Relaxed structures: MnCo2Si

Films of MnCo2Si with (110) faces were cut to different thicknesses. Each has the bulk's composition, and bare surfaces. The in-plane lattice was held at the bulk's, and all atoms relaxed.

MnCo2Si (Fm-3m), spin-polarized, relaxed in LDA (Quantum ESPRESSO):
{"group": "Fm-3m", "cell": {"a": 5.505}, "sites": [["Co", "8c", 0.25, 0.25, 0.25], ["Mn", "4a", 0, 0, 0], ["Si", "4b", 0, 0, 0.5]]}

The (110) surface of MnCo2Si (Fm-3m), 3.9 Å film, spin-polarized, relaxed in LDA (Quantum ESPRESSO):
8
Lattice="3.893 0 0 0 5.5055 0 0 0 14.9491" pbc="T T F"
Mn 1.946 2.753 6.368
Si 1.946 0 6.544
Co 0 1.28 6.621
Co 0 4.226 6.621
Co 1.946 1.473 8.328
Co 1.946 4.032 8.328
Si 0 2.753 8.405
Mn 0 0 8.581

The (110) surface of MnCo2Si (Fm-3m), 5.8 Å film, spin-polarized, relaxed in LDA (Quantum ESPRESSO):
12
Lattice="3.893 0 0 0 5.5055 0 0 0 16.8982" pbc="T T F"
Mn 1.946 2.753 6.416
Si 1.946 0 6.514
Co 0 1.319 6.62
Co 0 4.186 6.62
Mn 0 0 8.449
Co 1.946 1.395 8.449
Si 0 2.753 8.449
Co 1.946 4.11 8.449
Co 0 1.319 10.278
Co 0 4.186 10.278
Si 1.946 0 10.385
Mn 1.946 2.753 10.482

The (110) surface of MnCo2Si (Fm-3m), 7.8 Å film, spin-polarized, relaxed in LDA (Quantum ESPRESSO):
16
Lattice="3.893 0 0 0 5.5055 0 0 0 18.8473" pbc="T T F"
Mn 1.946 2.753 6.415
Si 1.946 0 6.49
Co 0 1.309 6.634
Co 0 4.196 6.634
Si 0 2.753 8.439
Mn 0 0 8.475
Co 1.946 1.377 8.458
Co 1.946 4.129 8.458
Si 1.946 0 10.408
Co 0 1.376 10.389
Mn 1.946 2.753 10.373
Co 0 4.13 10.389
Co 1.946 1.443 12.213
Co 1.946 4.062 12.213
Mn 0 0 12.432
Si 0 2.753 12.357
